Relaxed structures: CsKInBi

Hydrostatic pressure was applied to CsKInBi. The atoms and the lattice relaxed at each pressure.

CsKInBi (R3m), relaxed in HSE06 (VASP):
{"group": "R3m", "cell": {"a": 5.382, "c": 21.759}, "sites": [["Bi", "3a", 0, 0, 0.1729], ["Cs", "3a", 0, 0, 0.0013], ["In", "3a", 0, 0, 0.7794], ["K", "3a", 0, 0, 0.5618]]}

CsKInBi (R3m), relaxed in r2SCAN (VASP):
{"group": "R3m", "cell": {"a": 5.378, "c": 21.279}, "sites": [["Bi", "3a", 0, 0, 0.8254], ["Cs", "3a", 0, 0, 0.0013], ["In", "3a", 0, 0, 0.2214], ["K", "3a", 0, 0, 0.4365]]}

CsKInBi (R3m), relaxed in LAK (VASP):
{"group": "R3m", "cell": {"a": 5.564, "c": 21.229}, "sites": [["Bi", "3a", 0, 0, 0.8216], ["Cs", "3a", 0, 0, 0.0028], ["In", "3a", 0, 0, 0.2212], ["K", "3a", 0, 0, 0.4391]]}

CsKInBi (R3m), at 0.5 GPa, relaxed in HSE06 (VASP):
{"group": "R3m", "cell": {"a": 5.312, "c": 21.307}, "sites": [["Bi", "3a", 0, 0, 0.827], ["Cs", "3a", 0, 0, 0.0008], ["In", "3a", 0, 0, 0.222], ["K", "3a", 0, 0, 0.4349]]}

CsKInBi (R3m), at 0.5 GPa, relaxed in PBEsol (VASP):
{"group": "R3m", "cell": {"a": 5.223, "c": 20.746}, "sites": [["Bi", "3a", 0, 0, 0.1731], ["Cs", "3a", 0, 0, 0.9979], ["In", "3a", 0, 0, 0.7768], ["K", "3a", 0, 0, 0.5676]]}

CsKInBi (R3m), at 0.5 GPa, relaxed in r2SCAN (VASP):
{"group": "R3m", "cell": {"a": 5.307, "c": 20.934}, "sites": [["Bi", "3a", 0, 0, 0.8256], ["Cs", "3a", 0, 0, 0.0029], ["In", "3a", 0, 0, 0.2227], ["K", "3a", 0, 0, 0.4334]]}

CsKInBi (R3m), at 0.5 GPa, relaxed in LAK (VASP):
{"group": "R3m", "cell": {"a": 5.482, "c": 20.801}, "sites": [["Bi", "3a", 0, 0, 0.8221], ["Cs", "3a", 0, 0, 0.0047], ["In", "3a", 0, 0, 0.2232], ["K", "3a", 0, 0, 0.4346]]}

CsKInBi (R3m), at 1 GPa, relaxed in HSE06 (VASP):
{"group": "R3m", "cell": {"a": 5.251, "c": 20.966}, "sites": [["Bi", "3a", 0, 0, 0.827], ["Cs", "3a", 0, 0, 0.0022], ["In", "3a", 0, 0, 0.223], ["K", "3a", 0, 0, 0.4323]]}

CsKInBi (R3m), at 1 GPa, relaxed in PBEsol (VASP):
{"group": "R3m", "cell": {"a": 5.171, "c": 20.461}, "sites": [["Bi", "3a", 0, 0, 0.8268], ["Cs", "3a", 0, 0, 0.0033], ["In", "3a", 0, 0, 0.2241], ["K", "3a", 0, 0, 0.4304]]}

CsKInBi (R3m), at 1 GPa, relaxed in r2SCAN (VASP):
{"group": "R3m", "cell": {"a": 5.248, "c": 20.687}, "sites": [["Bi", "3a", 0, 0, 0.8259], ["Cs", "3a", 0, 0, 0.004], ["In", "3a", 0, 0, 0.2236], ["K", "3a", 0, 0, 0.4312]]}

CsKInBi (R3m), at 1 GPa, relaxed in LAK (VASP):
{"group": "R3m", "cell": {"a": 5.4, "c": 20.66}, "sites": [["Bi", "3a", 0, 0, 0.8231], ["Cs", "3a", 0, 0, 0.0057], ["In", "3a", 0, 0, 0.2238], ["K", "3a", 0, 0, 0.432]]}

CsKInBi (R3m), at 1.5 GPa, relaxed in HSE06 (VASP):
{"group": "R3m", "cell": {"a": 5.199, "c": 20.734}, "sites": [["Bi", "3a", 0, 0, 0.8271], ["Cs", "3a", 0, 0, 0.0032], ["In", "3a", 0, 0, 0.2238], ["K", "3a", 0, 0, 0.4306]]}

CsKInBi (R3m), at 1.5 GPa, relaxed in PBEsol (VASP):
{"group": "R3m", "cell": {"a": 5.127, "c": 20.235}, "sites": [["Bi", "3a", 0, 0, 0.1733], ["Cs", "3a", 0, 0, 0.9957], ["In", "3a", 0, 0, 0.7753], ["K", "3a", 0, 0, 0.5711]]}

CsKInBi (R3m), at 1.5 GPa, relaxed in r2SCAN (VASP):
{"group": "R3m", "cell": {"a": 5.199, "c": 20.488}, "sites": [["Bi", "3a", 0, 0, 0.826], ["Cs", "3a", 0, 0, 0.0048], ["In", "3a", 0, 0, 0.2242], ["K", "3a", 0, 0, 0.4296]]}

CsKInBi (R3m), at 1.5 GPa, relaxed in LAK (VASP):
{"group": "R3m", "cell": {"a": 5.339, "c": 20.508}, "sites": [["Bi", "3a", 0, 0, 0.8237], ["Cs", "3a", 0, 0, 0.0064], ["In", "3a", 0, 0, 0.2241], ["K", "3a", 0, 0, 0.4304]]}

CsKInBi (R3m), at 2 GPa, relaxed in HSE06 (VASP):
{"group": "R3m", "cell": {"a": 5.155, "c": 20.531}, "sites": [["Bi", "3a", 0, 0, 0.8271], ["Cs", "3a", 0, 0, 0.004], ["In", "3a", 0, 0, 0.2243], ["K", "3a", 0, 0, 0.4291]]}

CsKInBi (R3m), at 2 GPa, relaxed in PBEsol (VASP):
{"group": "R3m", "cell": {"a": 5.087, "c": 20.052}, "sites": [["Bi", "3a", 0, 0, 0.1733], ["Cs", "3a", 0, 0, 0.995], ["In", "3a", 0, 0, 0.7748], ["K", "3a", 0, 0, 0.5723]]}

CsKInBi (R3m), at 2 GPa, relaxed in r2SCAN (VASP):
{"group": "R3m", "cell": {"a": 5.155, "c": 20.329}, "sites": [["Bi", "3a", 0, 0, 0.8261], ["Cs", "3a", 0, 0, 0.0054], ["In", "3a", 0, 0, 0.2248], ["K", "3a", 0, 0, 0.4283]]}

CsKInBi (R3m), at 2 GPa, relaxed in LAK (VASP):
{"group": "R3m", "cell": {"a": 5.289, "c": 20.352}, "sites": [["Bi", "3a", 0, 0, 0.8239], ["Cs", "3a", 0, 0, 0.0071], ["In", "3a", 0, 0, 0.2247], ["K", "3a", 0, 0, 0.4289]]}
